Relaxed structures: LaS

In LaS, every La atom was replaced by Sc, Mn or Y. Each began in the structure of LaS, and the atoms and the lattice relaxed within its symmetry.

MnS (Fm-3m), spin-polarized, not the ground state, relaxed in r2SCAN (GPAW):
{"group": "Fm-3m", "cell": {"a": 5.23}, "sites": [["Mn", "4a", 0, 0, 0], ["S", "4b", 0, 0, 0.5]]}

ScS (Fm-3m), held on the lattice of LaS, relaxed in PBE (VASP):
{"group": "Fm-3m", "cell": {"a": 5.878}, "sites": [["S", "4b", 0, 0, 0.5], ["Sc", "4a", 0, 0, 0]]}

ScS (Fm-3m), held on the lattice of LaS, relaxed in PBEsol (GPAW):
{"group": "Fm-3m", "cell": {"a": 5.809}, "sites": [["S", "4b", 0, 0, 0.5], ["Sc", "4a", 0, 0, 0]]}

ScS (Fm-3m), held on the lattice of LaS, relaxed in r2SCAN (GPAW):
{"group": "Fm-3m", "cell": {"a": 5.889}, "sites": [["S", "4b", 0, 0, 0.5], ["Sc", "4a", 0, 0, 0]]}
